Relaxed structures: Sc4ZrRh5

In Sc4ZrRh5, one Zr atom in 4 was replaced by Nb, Hf or Ta. All runs used one cell of 40 atoms, in which the atoms and the lattice relaxed.

Sc4ZrRh5 (P4/mmm), relaxed in r2SCAN:
{"group": "P4/mmm", "cell": {"a": 3.247, "c": 15.981}, "sites": [["Rh", "1d", 0.5, 0.5, 0.5], ["Rh", "2h", 0.5, 0.5, 0.099], ["Rh", "2h", 0.5, 0.5, 0.3003], ["Sc", "2g", 0, 0, 0.2034], ["Sc", "2g", 0, 0, 0.4008], ["Zr", "1a", 0, 0, 0]]}

Sc4ZrRh5 (P4/mmm), relaxed in PBEsol:
{"group": "P4/mmm", "cell": {"a": 3.215, "c": 15.89}, "sites": [["Rh", "1d", 0.5, 0.5, 0.5], ["Rh", "2h", 0.5, 0.5, 0.1003], ["Rh", "2h", 0.5, 0.5, 0.3008], ["Sc", "2g", 0, 0, 0.2029], ["Sc", "2g", 0, 0, 0.4007], ["Zr", "1a", 0, 0, 0]]}

Nb substituting for Zr in Sc4ZrRh5 (P4/mmm), 1 in 4, relaxed in r2SCAN:
{"group": "I4/mmm", "cell": {"a": 6.443, "c": 32.227}, "sites": [["Nb", "2a", 0, 0, 0], ["Rh", "8f", 0.25, 0.25, 0.25], ["Rh", "16m", 0.2473, 0.2473, 0.0495], ["Rh", "16m", 0.2499, 0.2499, 0.3499], ["Sc", "4e", 0, 0, 0.1008], ["Sc", "4e", 0, 0, 0.2001], ["Sc", "4e", 0, 0, 0.2996], ["Sc", "4e", 0, 0, 0.3987], ["Sc", "8g", 0, 0.5, 0.1013], ["Sc", "8g", 0, 0.5, 0.2003], ["Zr", "2b", 0, 0, 0.5], ["Zr", "4c", 0, 0.5, 0]]}

Nb substituting for Zr in Sc4ZrRh5 (P4/mmm), 1 in 4, relaxed in PBEsol:
{"group": "I4/mmm", "cell": {"a": 6.382, "c": 32.042}, "sites": [["Nb", "2a", 0, 0, 0], ["Rh", "8f", 0.25, 0.25, 0.25], ["Rh", "16m", 0.2476, 0.2476, 0.0502], ["Rh", "16m", 0.2499, 0.2499, 0.3496], ["Sc", "4e", 0, 0, 0.1007], ["Sc", "4e", 0, 0, 0.2001], ["Sc", "4e", 0, 0, 0.2997], ["Sc", "4e", 0, 0, 0.3988], ["Sc", "8g", 0, 0.5, 0.1012], ["Sc", "8g", 0, 0.5, 0.2003], ["Zr", "2b", 0, 0, 0.5], ["Zr", "4c", 0, 0.5, 0]]}

Hf substituting for Zr in Sc4ZrRh5 (P4/mmm), 1 in 4, relaxed in r2SCAN:
{"group": "I4/mmm", "cell": {"a": 6.491, "c": 31.938}, "sites": [["Hf", "2a", 0, 0, 0], ["Rh", "8f", 0.25, 0.25, 0.25], ["Rh", "16m", 0.2489, 0.2489, 0.0493], ["Rh", "16m", 0.25, 0.25, 0.35], ["Sc", "4e", 0, 0, 0.1015], ["Sc", "4e", 0, 0, 0.2003], ["Sc", "4e", 0, 0, 0.2996], ["Sc", "4e", 0, 0, 0.3984], ["Sc", "8g", 0, 0.5, 0.1016], ["Sc", "8g", 0, 0.5, 0.2004], ["Zr", "2b", 0, 0, 0.5], ["Zr", "4c", 0, 0.5, 0]]}

Hf substituting for Zr in Sc4ZrRh5 (P4/mmm), 1 in 4, relaxed in PBEsol:
{"group": "I4/mmm", "cell": {"a": 6.434, "c": 31.726}, "sites": [["Hf", "2a", 0, 0, 0], ["Rh", "8f", 0.25, 0.25, 0.25], ["Rh", "16m", 0.2488, 0.2488, 0.0498], ["Rh", "16m", 0.2499, 0.2499, 0.3497], ["Sc", "4e", 0, 0, 0.1014], ["Sc", "4e", 0, 0, 0.2003], ["Sc", "4e", 0, 0, 0.2997], ["Sc", "4e", 0, 0, 0.3985], ["Sc", "8g", 0, 0.5, 0.1015], ["Sc", "8g", 0, 0.5, 0.2003], ["Zr", "2b", 0, 0, 0.5], ["Zr", "4c", 0, 0.5, 0]]}

Ta substituting for Zr in Sc4ZrRh5 (P4/mmm), 1 in 4, relaxed in r2SCAN:
{"group": "I4/mmm", "cell": {"a": 6.463, "c": 32.076}, "sites": [["Rh", "8f", 0.25, 0.25, 0.25], ["Rh", "16m", 0.245, 0.245, 0.0489], ["Rh", "16m", 0.2497, 0.2497, 0.3501], ["Sc", "4e", 0, 0, 0.1011], ["Sc", "4e", 0, 0, 0.2002], ["Sc", "4e", 0, 0, 0.2997], ["Sc", "4e", 0, 0, 0.3987], ["Sc", "8g", 0, 0.5, 0.1014], ["Sc", "8g", 0, 0.5, 0.2003], ["Ta", "2a", 0, 0, 0], ["Zr", "2b", 0, 0, 0.5], ["Zr", "4c", 0, 0.5, 0]]}

Ta substituting for Zr in Sc4ZrRh5 (P4/mmm), 1 in 4, relaxed in PBEsol:
{"group": "I4/mmm", "cell": {"a": 6.401, "c": 31.891}, "sites": [["Rh", "8f", 0.25, 0.25, 0.25], ["Rh", "16m", 0.2456, 0.2456, 0.0496], ["Rh", "16m", 0.2497, 0.2497, 0.3498], ["Sc", "4e", 0, 0, 0.101], ["Sc", "4e", 0, 0, 0.2001], ["Sc", "4e", 0, 0, 0.2997], ["Sc", "4e", 0, 0, 0.3989], ["Sc", "8g", 0, 0.5, 0.1012], ["Sc", "8g", 0, 0.5, 0.2003], ["Ta", "2a", 0, 0, 0], ["Zr", "2b", 0, 0, 0.5], ["Zr", "4c", 0, 0.5, 0]]}
